Relaxed structures: BN

A uniaxial stress strained BN along [11-20]. Positive strain is tensile. The atoms and the rest of the lattice relaxed, so that the only stress is the imposed one.

BN (P-6m2), -1% uniaxial strain along [11-20], relaxed in rev-vdW-DF2 (VASP):
{"group": "Amm2", "cell": {"a": 6.475, "b": 2.485, "c": 4.358}, "sites": [["B", "2a", 0, 0, 0.9982], ["B", "2b", 0.5, 0, 0.6677], ["N", "2a", 0, 0, 0.6657], ["N", "2b", 0.5, 0, 0.3352]]}

BN (P-6m2), -0.5% uniaxial strain along [11-20], relaxed in rev-vdW-DF2 (VASP):
{"group": "Amm2", "cell": {"a": 6.476, "b": 2.498, "c": 4.353}, "sites": [["B", "2a", 0, 0, 0.9991], ["B", "2b", 0.5, 0, 0.6671], ["N", "2a", 0, 0, 0.6662], ["N", "2b", 0.5, 0, 0.3342]]}

BN (P-6m2), +0.5% uniaxial strain along [11-20], relaxed in rev-vdW-DF2 (VASP):
{"group": "Amm2", "cell": {"a": 6.478, "b": 2.523, "c": 4.344}, "sites": [["B", "2a", 0, 0, 0.9991], ["B", "2b", 0.5, 0, 0.3339], ["N", "2a", 0, 0, 0.3328], ["N", "2b", 0.5, 0, 0.6676]]}

BN (P-6m2), +1% uniaxial strain along [11-20], relaxed in rev-vdW-DF2 (VASP):
{"group": "Amm2", "cell": {"a": 6.478, "b": 2.536, "c": 4.339}, "sites": [["B", "2a", 0, 0, 0.9981], ["B", "2b", 0.5, 0, 0.3344], ["N", "2a", 0, 0, 0.3323], ["N", "2b", 0.5, 0, 0.6685]]}

BN (P-6m2), +1% uniaxial strain along [11-20], other dimensions held, relaxed in rev-vdW-DF2 (VASP):
{"group": "Amm2", "cell": {"a": 6.477, "b": 2.536, "c": 4.348}, "sites": [["B", "2a", 0, 0, 0.9985], ["B", "2b", 0.5, 0, 0.3342], ["N", "2a", 0, 0, 0.3325], ["N", "2b", 0.5, 0, 0.6682]]}
